Orthorhombic NaTaF3 from first principles

This crystal was built from NaVF3 (Imma) by replacing V by Ta.

Structure relaxed by PBEsol in the program GPAW.

Computing times, on virtual CPUs of a shared Intel Xeon server
Method | k-points | One run
PBEsol (GPAW) | 7×7×7 | 4.1 min on 2 CPUs
HSEsol (VASP) | 4×4×4 | not given
HSE06 (VASP) | 4×4×4 | not given
One run is the wall time to compute the 10-atom cell from scratch, at fixed geometry with those k-points, plus any analysis of its bands, orbitals and charges, which differs between methods.

The cell's proportions changed by 47% as it relaxed. A machine-learned potential finds that this structure, once disturbed, distorts and gains at least 437 meV per atom. Relaxed with PBEsol (Quantum ESPRESSO) in place of PBEsol (GPAW), this cell has proportions that differ by 3%, so its geometry is uncertain. The density of states is a broadened average over interpolated bands, and can be 20% or more from the value at the Fermi level itself. A review of the runs doubts the band gap and density of states, as a missing or small moment may come from starting with too little spin, or none.

Formation energy (eV/atom): PBEsol gives −1.947
Volume per atom (Å³): PBEsol gives 12.24
Density of states at E_F (states/eV per atom): PBEsol gives 0.36
Highest phonon at Γ (cm⁻¹): PBEsol gives 545

It has no band gap in PBEsol, and the states at the Fermi level are mainly Ta d. r2SCAN in the program GPAW has no result, as its cell changes shape by over a third as it relaxes. The machine-learned potential CHGNet 0.3.0 has no result, as it relaxes the crystal to another structure.

At 0 K, PBEsol finds it unstable, with imaginary vibration at the zone centre (down to 237i cm⁻¹).

data_NaTaF3
_symmetry_space_group_name_H-M 'Imma'
_symmetry_Int_Tables_number 74
_cell_length_a 4.811
_cell_length_b 9.882
_cell_length_c 5.149
_cell_angle_alpha 90
_cell_angle_beta 90
_cell_angle_gamma 90
loop_
_atom_site_label
_atom_site_fract_x
_atom_site_fract_y
_atom_site_fract_z
F1 0 0.75 0.0738
F2 0.25 0.1124 0.25
Na1 0 0.25 0.5166
Ta1 0 0 0